Ni2CoTaO6 (R3)

Ni2CoTaO6 was derived from Ni2FeTaO6 (R3) by replacing Fe by Co.

r2SCAN: meta-GGA DFT (our DFT code), gave the structure
PBEsol: plane-wave DFT (our DFT code), relaxed for itself
PBEsol+SOC: plane-wave DFT (VASP), at the r2SCAN geometry

Computing times, on virtual CPUs of a shared AMD EPYC server
Method | k-points | One run
r2SCAN (our DFT code) | 8×8×8 | 4.2 min on 1 CPU
r2SCAN (VASP) | 8×8×8 | not given
PBEsol (our DFT code) | 8×8×8 | 2.5 min on 1 CPU
PBEsol+SOC (VASP) | 8×8×8 | not given
OFR2 (VASP) | 8×8×8 | not given
HSE06 (VASP) | 5×5×5 | not given
PBEsol+DMFT (w2dynamics) | 8×8×8 | not given
One run is the wall time to compute the 10-atom cell from scratch, at fixed geometry with those k-points, plus any analysis of its bands, orbitals and charges, which differs between methods. DMFT's k-points and times are for primitive cells, which can have fewer atoms, and one run covers its bands and all the iterations of its loop.

r2SCAN often misses the gap of magnetic compounds like this one. The density of states is a broadened average over interpolated bands, and can be 20% or more from the value at the Fermi level itself. Bulk Ni2CoTaO6 was computed with one antiparallel order, which can lower its symmetry. At its relaxed geometry under PBEsol, the parallel order ends about 75 meV per magnetic atom higher, and no other order was tried. A review of the runs doubts the band gap and density of states from r2SCAN (our DFT code), as the run may have ended in a false, metastable or unconverged electronic or spin state.

{"space_group": "R3 (No. 146, hexagonal axes)", "abc_angstrom": [5.039, 5.039, 13.927], "angles": [90, 90, 120], "sites": [["O", "9b", 0.0276, 0.3503, 0.2668], ["O", "9b", 0.3095, 0.3041, 0.1024], ["Co", "3a", 0, 0, 0.7071], ["Ni", "3a", 0, 0, 0.0018], ["Ni", "3a", 0, 0, 0.5023], ["Ta", "3a", 0, 0, 0.2025]]}

Property | Method and value
Formation energy (eV/atom) | r2SCAN gives −1.809, PBEsol gives −1.460
Spin moment per atom (μB) | r2SCAN gives 0.40, PBEsol gives 0.40, PBEsol+SOC gives 0.40
Volume per atom (Å³) | r2SCAN gives 10.21, PBEsol gives 9.95
Density of states at E_F (states/eV per atom) | r2SCAN gives 0.42, PBEsol gives 0.68, PBEsol+SOC gives 0.71

It has no band gap in r2SCAN. In VASP, r2SCAN gives a density of states at E_F of 0.64 states/eV per atom. The hybrid HSE06 in our DFT code has no result, as its electronic state failed the program's own checks. Dynamical mean-field theory (PBEsol+DMFT in w2dynamics; U = 8.1 eV and J = 0.88 eV on Co d; U = 8.9 eV and J = 0.93 eV on Ni d; a static U of 8 eV on O p) describes the paramagnet at 600 K. Such results depend on U and J, and a gap is typically 0.6 eV off. The paramagnet is an insulator, whose states are 74% Co and Ni d just below the gap and 23% just above. It has a gap of about 3.1 eV and unscreened d moments of up to 3.8 μB.

At 0 K, the machine-learned potential PET-OMat-S finds no imaginary vibration in a supercell of 80 atoms.